Relaxed structures: KNaTeBr6

One point defect at a time was put into KNaTeBr6: Br vacancy; K interstitial; Li interstitial. The perfect cell has 27 atoms. Its lattice was held, and the atoms relaxed.

A neutral Br vacancy in KNaTeBr6 (P312), 27-atom cell, spin-polarized, relaxed in r2SCAN:
26
Lattice="-3.6813 -6.3762 7.0171 7.3626 0 7.0171 -3.6813 6.3762 7.0171" pbc="T T T"
Br -1.262 -2.404 5.129
Br -1.459 2.27 5.176
K -3.656 -6.335 6.987
K -0.041 -0.12 7.137
Br 1.52 -2.428 8.646
Br 1.603 2.18 8.819
Br -2.254 -4.028 8.888
Br -2.758 0.189 8.901
Br -2.493 4.084 9.017
Br 4.828 0.127 9.077
Na 0.079 4.033 10.383
Te -0.081 -4.223 10.513
Na -3.678 -2.099 10.539
Te -3.708 2.153 10.535
Na 3.588 -2.143 10.572
Te 3.736 2.108 10.554
Br 2.11 -4.174 12.131
Br -1.21 -2.294 12.063
Br -4.669 0.158 12.114
Br 2.635 0.171 12.121
Br -1.436 2.246 12.074
Br 2.445 4.003 12.079
K -0.1 0.039 14.146
Br 1.256 -2.405 15.977
Br -2.835 0.067 16.022
Br 1.461 2.303 15.981

A neutral Br vacancy in KNaTeBr6 (P312), 27-atom cell, spin-polarized, relaxed in PBEsol:
26
Lattice="-3.6687 -6.3544 6.9587 7.3374 0 6.9587 -3.6687 6.3544 6.9587" pbc="T T T"
Br -1.247 -2.383 5.083
Br -1.452 2.234 5.124
K -3.643 -6.298 6.933
K -0.036 -0.146 7.135
Br 1.563 -2.48 8.521
Br 1.607 2.182 8.735
Br -2.231 -3.971 8.786
Br -2.767 0.191 8.824
Br -2.476 4.064 8.933
Br 4.789 0.113 8.979
Na 0.085 4.026 10.309
Te -0.077 -4.178 10.407
Te -3.691 2.158 10.446
Na -3.682 -2.089 10.464
Na 3.574 -2.139 10.491
Te 3.727 2.092 10.459
Br 2.075 -4.146 12.048
Br -1.24 -2.331 12.008
Br -4.643 0.178 12.03
Br 2.624 0.173 12.022
Br -1.44 2.253 11.983
Br 2.461 3.978 11.978
K -0.112 0.042 14.037
Br 1.256 -2.419 15.827
Br 1.464 2.314 15.838
Br -2.845 0.081 15.887

A neutral K interstitial in KNaTeBr6 (P312), 27-atom cell, spin-polarized, relaxed in r2SCAN:
{"group": "R3", "cell": {"a": 12.752, "c": 21.051}, "sites": [["Br", "9b", 0.0722, 0.5558, 0.4152], ["Br", "9b", 0.077, 0.5339, 0.7486], ["Br", "9b", 0.0936, 0.8754, 0.4342], ["Br", "9b", 0.1871, 0.7955, 0.2521], ["Br", "9b", 0.2095, 0.7749, 0.5752], ["Br", "9b", 0.2117, 0.7845, 0.9035], ["K", "3a", 0, 0, 0.009], ["K", "3a", 0, 0, 0.3276], ["K", "3a", 0, 0, 0.5416], ["K", "3a", 0, 0, 0.8134], ["Na", "9b", 0.0074, 0.3356, 0.4969], ["Te", "9b", 0.0034, 0.6826, 0.1661]]}

A neutral K interstitial in KNaTeBr6 (P312), 27-atom cell, spin-polarized, relaxed in PBEsol (doubtful):
{"group": "R3", "cell": {"a": 12.709, "c": 20.876}, "sites": [["Br", "9b", 0.0695, 0.5528, 0.4147], ["Br", "9b", 0.0757, 0.5351, 0.7489], ["Br", "9b", 0.0929, 0.8742, 0.4333], ["Br", "9b", 0.186, 0.7933, 0.2523], ["Br", "9b", 0.2079, 0.7725, 0.5735], ["Br", "9b", 0.2079, 0.79, 0.9077], ["K", "3a", 0, 0, 0.0096], ["K", "3a", 0, 0, 0.3252], ["K", "3a", 0, 0, 0.5394], ["K", "3a", 0, 0, 0.8106], ["Na", "9b", 0.0067, 0.3341, 0.4971], ["Te", "9b", 0.0021, 0.682, 0.1663]]}

A neutral Li interstitial in KNaTeBr6 (P312), 27-atom cell, spin-polarized, relaxed in r2SCAN:
{"group": "R32", "cell": {"a": 12.752, "c": 21.051}, "sites": [["Br", "18f", 0.0702, 0.5439, 0.4192], ["Br", "18f", 0.0976, 0.8852, 0.426], ["Br", "18f", 0.1012, 0.5584, 0.7658], ["K", "3a", 0, 0, 0], ["K", "6c", 0, 0, 0.3135], ["Li", "3b", 0, 0, 0.5], ["Na", "9e", 0, 0.3276, 0.5], ["Te", "9e", 0, 0.667, 0.5]]}

A neutral Li interstitial in KNaTeBr6 (P312), 27-atom cell, spin-polarized, relaxed in PBEsol:
{"group": "R32", "cell": {"a": 12.709, "c": 20.876}, "sites": [["Br", "18f", 0.0679, 0.5447, 0.4184], ["Br", "18f", 0.0956, 0.8856, 0.4264], ["Br", "18f", 0.1004, 0.5575, 0.7658], ["K", "3a", 0, 0, 0], ["K", "6c", 0, 0, 0.3112], ["Li", "3b", 0, 0, 0.5], ["Na", "9e", 0, 0.3285, 0.5], ["Te", "9e", 0, 0.6689, 0.5]]}
